Relaxed structures: VWSi4

In VWSi4, one Si atom in 16 (next to 5 Si, 1 V and 4 W) was replaced by Ga or Ge. All runs used one cell of 24 atoms, in which the atoms and the lattice relaxed.

VWSi4 (P4/mmm), relaxed in r2SCAN (VASP):
{"group": "P4/mmm", "cell": {"a": 3.168, "c": 7.774}, "sites": [["Si", "2g", 0, 0, 0.3404], ["Si", "2h", 0.5, 0.5, 0.1716], ["V", "1d", 0.5, 0.5, 0.5], ["W", "1a", 0, 0, 0]]}

Ga substituting for Si (next to 5 Si, 1 V and 4 W) in VWSi4 (P4/mmm), 1 in 16, relaxed in r2SCAN (VASP):
{"group": "I4mm", "cell": {"a": 6.346, "c": 15.643}, "sites": [["Ga", "2a", 0, 0, 0.6623], ["Si", "2a", 0, 0, 0.1642], ["Si", "2a", 0, 0, 0.3364], ["Si", "2a", 0, 0, 0.8341], ["Si", "4b", 0, 0.5, 0.165], ["Si", "4b", 0, 0.5, 0.3359], ["Si", "8c", 0.2488, 0.2488, 0.0796], ["Si", "8c", 0.2495, 0.2495, 0.9199], ["V", "2a", 0, 0, 0.4979], ["V", "2a", 0, 0, 0.9995], ["V", "4b", 0, 0.5, 0.0001], ["W", "8c", 0.2466, 0.2466, 0.2514]]}

Ga substituting for Si (next to 5 Si, 1 V and 4 W) in VWSi4 (P4/mmm), 1 in 16, relaxed in PBEsol (GPAW):
{"group": "I4mm", "cell": {"a": 6.338, "c": 15.697}, "sites": [["Ga", "2a", 0, 0, 0.6625], ["Si", "2a", 0, 0, 0.1642], ["Si", "2a", 0, 0, 0.3365], ["Si", "2a", 0, 0, 0.8342], ["Si", "4b", 0, 0.5, 0.165], ["Si", "4b", 0, 0.5, 0.3359], ["Si", "8c", 0.2484, 0.2484, 0.0796], ["Si", "8c", 0.2495, 0.2495, 0.9198], ["V", "2a", 0, 0, 0.498], ["V", "2a", 0, 0, 0.9994], ["V", "4b", 0, 0.5, 0], ["W", "8c", 0.2465, 0.2465, 0.2514]]}

Ge substituting for Si (next to 5 Si, 1 V and 4 W) in VWSi4 (P4/mmm), 1 in 16, relaxed in r2SCAN (VASP):
{"group": "I4mm", "cell": {"a": 6.353, "c": 15.591}, "sites": [["Ge", "2a", 0, 0, 0.663], ["Si", "2a", 0, 0, 0.1649], ["Si", "2a", 0, 0, 0.3363], ["Si", "2a", 0, 0, 0.8366], ["Si", "4b", 0, 0.5, 0.1647], ["Si", "4b", 0, 0.5, 0.3359], ["Si", "8c", 0.2462, 0.2462, 0.079], ["Si", "8c", 0.2498, 0.2498, 0.42], ["V", "2a", 0, 0, 0.4992], ["V", "2a", 0, 0, 0.9995], ["V", "4b", 0, 0.5, 0.0001], ["W", "8c", 0.2484, 0.2484, 0.2508]]}

Ge substituting for Si (next to 5 Si, 1 V and 4 W) in VWSi4 (P4/mmm), 1 in 16, relaxed in PBEsol (GPAW):
{"group": "I4mm", "cell": {"a": 6.345, "c": 15.638}, "sites": [["Ge", "2a", 0, 0, 0.6631], ["Si", "2a", 0, 0, 0.1648], ["Si", "2a", 0, 0, 0.3364], ["Si", "2a", 0, 0, 0.8365], ["Si", "4b", 0, 0.5, 0.1646], ["Si", "4b", 0, 0.5, 0.3359], ["Si", "8c", 0.2464, 0.2464, 0.0791], ["Si", "8c", 0.2498, 0.2498, 0.42], ["V", "2a", 0, 0, 0.4992], ["V", "2a", 0, 0, 0.9995], ["V", "4b", 0, 0.5, 0.0001], ["W", "8c", 0.2484, 0.2484, 0.2507]]}
